YbPb2 (Cmcm)

This crystal was built from YbSb2 (Cmcm) by replacing Sb by Pb. Relaxed with r2SCAN (VASP) in place of r2SCAN (our DFT code), this cell has proportions that differ by 6%, so its geometry is uncertain.

Our DFT code relaxed the cell in r2SCAN, with our DFT code's soft PAW datasets, plane waves to 500 eV, Gaussian smearing of 0.1 eV. That geometry also served for MS2 (VASP). A copy was also relaxed with PBEsol (VASP) and the machine-learned potential PET-OMat-S.

Computing times, on virtual CPUs of a shared Intel Xeon (Granite Rapids) server
Method | k-points | One run
r2SCAN (our DFT code) | 9×9×8 | 3 min on 4 CPUs
r2SCAN (VASP) | 9×9×8 | not given
PBEsol (VASP) | 9×9×8 | not given
MS2 (VASP) | 9×9×8 | not given
PET-OMat-S | n/a | under 1 s on 1 CPU
One run is the wall time to compute the 6-atom cell from scratch, at fixed geometry with those k-points, plus any analysis of its bands, orbitals and charges, which differs between methods.

PBEsol: The 4f electrons are frozen in the core as in Yb3+, so there are no 4f levels or moments. MS2: The 4f electrons are frozen in the core as in Yb3+, so there are no 4f levels or moments. The density of states is a broadened average over interpolated bands, and can be 20% or more from the value at the Fermi level itself. A review of the runs doubts the volume per atom, density of states and formation energy from PBEsol (VASP) and MS2 (VASP), as the pseudopotential, basis or grid may have caused an error.

The crystal is orthorhombic (Cmcm). Its primitive cell in extended XYZ format, in Å:
6
Lattice="2.3377 -8.1854 0 2.3377 8.1854 0 0 0 4.5361" pbc="T T T"
Pb 2.338 -1.13 1.134
Pb 2.338 1.13 3.402
Pb 2.338 3.967 1.134
Pb 2.338 -3.967 3.402
Yb 2.338 -6.689 1.134
Yb 2.338 6.689 3.402

Method | Formation energy (eV/atom) | Volume per atom (Å³) | Bulk modulus (GPa) | Density of states at E_F (states/eV per atom)
r2SCAN | −0.447 | 28.93 | n/a | 1.60
PBEsol | −0.366 | 26.70 | n/a | 0.52
PET-OMat-S | −0.325 | 28.32 | 49 | n/a
MS2 | n/a | n/a | n/a | 0.58

It has no band gap in r2SCAN. In VASP, r2SCAN gives a volume per atom of 27.52 Å³ and a density of states at E_F of 0.45 states/eV per atom. With 11×11×11 k-points in place of 9×9×8, r2SCAN gives a density of states at E_F of 1.45 states/eV per atom.

At 0 K, PET-OMat-S finds a vibration that is very soft or unstable.